Relaxed structures: Mg3HgS3Se

One point defect at a time was put into Mg3HgS3Se: Se vacancy; Hg vacancy. The perfect cell has 32 atoms. Its lattice was held, and the atoms relaxed.

A neutral Se vacancy in Mg3HgS3Se (Pm), 32-atom cell, relaxed in PBEsol (VASP):
31
Lattice="-7.0616 -6.6185 0 -7.0813 6.6306 0 0.0098 -6.6246 -8.2133" pbc="T T T"
S -9.486 -9.191 -8.19
Mg -4.755 -3.392 -8.21
Hg -9.621 -6.605 -7.92
Se -1.138 -5.818 -6.45
Mg -8.241 -9.832 -6.155
S -5.86 -9.152 -6.158
Mg -5.788 -6.688 -6.214
Mg -8.251 -3.207 -6.165
S -5.87 -2.528 -6.162
Mg -5.797 -0.063 -6.107
Se -8.209 -5.812 -5.87
Hg -9.63 0.02 -4.4
S -4.934 -5.79 -4.066
Mg -11.826 -3.386 -4.11
Mg -4.724 -3.295 -4.103
S -2.357 -2.652 -4.081
S -9.496 -2.566 -4.13
S -4.656 0.782 -4.107
Hg -9.124 -6.579 -3.423
Mg -5.914 -6.791 -2.053
S -13.009 -2.596 -2.053
S -5.868 -2.49 -2.053
Mg -8.292 -2.163 -2.053
Mg -5.682 -0.008 -2.053
Se -8.251 0.581 -2.053
Mg -8.312 3.225 -2.053
Hg -2.063 0.04 -0.684
Mg -4.724 -3.295 -0.003
S -12.016 0.841 -0.041
S -4.656 0.782 0
S -9.438 3.978 -0.025

A neutral Hg vacancy in Mg3HgS3Se (Pm), 32-atom cell, relaxed in PBEsol (VASP):
31
Lattice="-7.0616 -6.6185 0 -7.0813 6.6306 0 0.0098 -6.6246 -8.2133" pbc="T T T"
Se -8.27 -5.809 -7.005
Mg -5.864 -6.604 -6.331
Mg -8.191 -3.253 -6.339
Mg -8.237 -9.691 -6.233
S -5.837 -2.532 -6.168
Mg -5.687 -0.08 -6.247
S -5.844 -9.059 -6.146
Se -0.977 -5.683 -5.986
Hg -9.8 -0.289 -4.549
S -4.906 -5.813 -4.161
S -9.408 -2.72 -4.188
Mg -11.823 -3.321 -4.119
Mg -4.752 -3.327 -4.094
S -4.916 0.811 -4.052
S -2.337 -2.726 -4.026
Hg -9.79 -6.913 -3.664
Se -8.048 -5.677 -2.227
S -5.854 -2.435 -2.067
Mg -5.677 -6.704 -1.966
Mg -8.247 -3.067 -1.98
S -12.908 -2.526 -2.046
Mg -5.874 0.021 -1.882
Mg -8.201 3.371 -1.875
Se -8.28 0.816 -1.209
Mg -4.759 -3.324 0
S -9.419 -2.473 0
Hg -2.18 0.161 0
S -11.846 0.903 0
S -4.617 0.889 0
Mg -4.61 3.353 0
S -9.501 4.224 0
